Relaxed structures: NiSi

In NiSi, every Ni atom was replaced by Ti, Co or Pt. Each began in the structure of NiSi, and the atoms and the lattice relaxed within its symmetry.

TiSi (Pnma), unstable to distortion according to a learned potential, relaxed in PBEsol (GPAW):
{"group": "Pnma", "cell": {"a": 5.887, "b": 2.765, "c": 7.415}, "sites": [["Si", "4c", 0.1797, 0.25, 0.4697], ["Ti", "4c", 0.0045, 0.25, 0.802]]}

CoSi (Pnma), spin-polarized, relaxed in PBEsol (GPAW):
{"group": "Pnma", "cell": {"a": 5.3, "b": 2.884, "c": 5.957}, "sites": [["Co", "4c", 0.0043, 0.25, 0.8026], ["Si", "4c", 0.1887, 0.25, 0.4413]]}

PtSi (Pnma), held on the lattice of NiSi, relaxed in PBEsol (GPAW):
{"group": "Pnma", "cell": {"a": 5.146, "b": 3.321, "c": 5.56}, "sites": [["Pt", "4c", 0.016, 0.25, 0.8167], ["Si", "4c", 0.164, 0.25, 0.4188]]}
